Relaxed structures: Ti4MoC4

In Ti4MoC4, a fraction x of the Ti atoms was replaced by Zr. Every composition used one cell of 9 atoms with 4 of these sites, and the atoms and the lattice relaxed.

Ti4MoC4 (I4/m), relaxed in PBEsol (Quantum ESPRESSO):
{"group": "I4/m", "cell": {"a": 6.749, "c": 4.306}, "sites": [["C", "8h", 0.098, 0.7019, 0], ["Mo", "2a", 0, 0, 0], ["Ti", "8h", 0.1082, 0.6902, 0.5]]}

ZrTi3MoC4 (Cm), relaxed in PBEsol (Quantum ESPRESSO):
{"group": "Cm", "cell": {"a": 9.641, "b": 4.438, "c": 6.799, "beta": 134.35}, "sites": [["C", "2a", 0.0896, 0, 0.7894], ["C", "2a", 0.2096, 0.5, 0.6154], ["C", "2a", 0.2961, 0, 0.3999], ["C", "2a", 0.4018, 0.5, 0.2], ["Mo", "2a", 0.0008, 0, 0.0008], ["Ti", "2a", 0.1066, 0.5, 0.797], ["Ti", "2a", 0.1881, 0, 0.5796], ["Ti", "2a", 0.3115, 0.5, 0.4221], ["Zr", "2a", 0.396, 0, 0.1957]]}

Zr2Ti2MoC4 (Cm), relaxed in PBEsol (Quantum ESPRESSO):
{"group": "Cm", "cell": {"a": 9.833, "b": 4.538, "c": 6.944, "beta": 134.87}, "sites": [["C", "2a", 0.0948, 0, 0.3849], ["C", "2a", 0.2043, 0.5, 0.8086], ["C", "2a", 0.2922, 0, 0.2061], ["C", "2a", 0.4049, 0.5, 0.6073], ["Mo", "2a", 0.4988, 0.5, 0.9986], ["Ti", "2a", 0.3125, 0.5, 0.2048], ["Ti", "2a", 0.3903, 0, 0.5787], ["Zr", "2a", 0.1048, 0.5, 0.4071], ["Zr", "2a", 0.1974, 0, 0.8038]]}

Zr3TiMoC4 (Cm), relaxed in PBEsol (Quantum ESPRESSO):
{"group": "Cm", "cell": {"a": 9.934, "b": 4.626, "c": 7.006, "beta": 134.4}, "sites": [["C", "2a", 0.087, 0, 0.795], ["C", "2a", 0.2113, 0.5, 0.6104], ["C", "2a", 0.2902, 0, 0.3819], ["C", "2a", 0.4042, 0.5, 0.2015], ["Mo", "2a", 0.4991, 0.5, 0.9996], ["Ti", "2a", 0.3145, 0.5, 0.425], ["Zr", "2a", 0.1033, 0.5, 0.8015], ["Zr", "2a", 0.1949, 0, 0.5881], ["Zr", "2a", 0.3954, 0, 0.1971]]}

Zr4MoC4 (I4/m), relaxed in PBEsol (Quantum ESPRESSO):
{"group": "I4/m", "cell": {"a": 7.153, "c": 4.694}, "sites": [["C", "8h", 0.0928, 0.7098, 0], ["Mo", "2a", 0, 0, 0], ["Zr", "8h", 0.1056, 0.6954, 0.5]]}
